Crystal record: KRbInLiCl6 (F-43m)

This crystal was derived from Cs2DyCuCl6 (Fm-3m) by replacing Cs by Rb, then replacing Dy by In, then making a 1 + 1 superlattice of Rb and K (111) planes, then replacing Cu by Li.

Method
VASP relaxed the cell in r2SCAN, with PBE PAW potentials (Li_sv, Cl, K_sv, Rb_sv, In_d), a 520 eV cutoff, Gaussian smearing of 0.02 eV. That geometry also served for the hybrid r2SCANh (VASP). A copy was also relaxed with PBEsol (VASP).

Computing times, on virtual CPUs of a shared Intel Xeon server
Method | k-points | One run
r2SCAN (VASP) | 5×5×5 | not given
r2SCAN (GPAW) | 5×5×5 | 11 min on 4 CPUs
PBEsol (VASP) | 5×5×5 | not given
r2SCANh (VASP) | 3×3×3 | not given
One run is the wall time to compute the 10-atom cell from scratch, at fixed geometry with those k-points, plus any analysis of its bands, orbitals and charges, which differs between methods.

A machine-learned potential finds that this structure, once disturbed, distorts and gains at least 8 meV per atom.

Structure
The crystal is cubic (F-43m). Its primitive cell in fractional coordinates:
a, b, c = 7.148, 7.148, 7.148 Å; α, β, γ = 120°, 60°, 120°
Cl 0.7512 0.7512 0.7512
Cl 0.7512 0.7512 0.2488
Cl 0.2488 0.2488 0.2488
Cl 0.2488 0.7512 0.7512
Cl 0.7512 0.2488 0.2488
Cl 0.2488 0.2488 0.7512
Li 0.5 0.5 0.5
K 0.25 0.75 0.25
Rb 0.75 0.25 0.75
In 0 0 0

Li has 6 Cl at 2.54 Å; In has 6 Cl at 2.52 Å.

Properties
Method | Band gap (eV) | Formation energy (eV/atom) | Volume per atom (Å³) | Harmonic-mean electron mass (m_e)
r2SCAN | 3.62 | −1.894 | 25.83 | 0.547
r2SCANh | 4.38 | n/a | n/a | n/a
PBEsol | 2.93 | −1.663 | 25.39 | 0.487

In r2SCAN the gap is direct; the valence edge is mainly Cl p.

Stability
At 0 K, the machine-learned potential PET-OMat-S finds it unstable, with imaginary vibration at the zone centre (down to 44i cm⁻¹).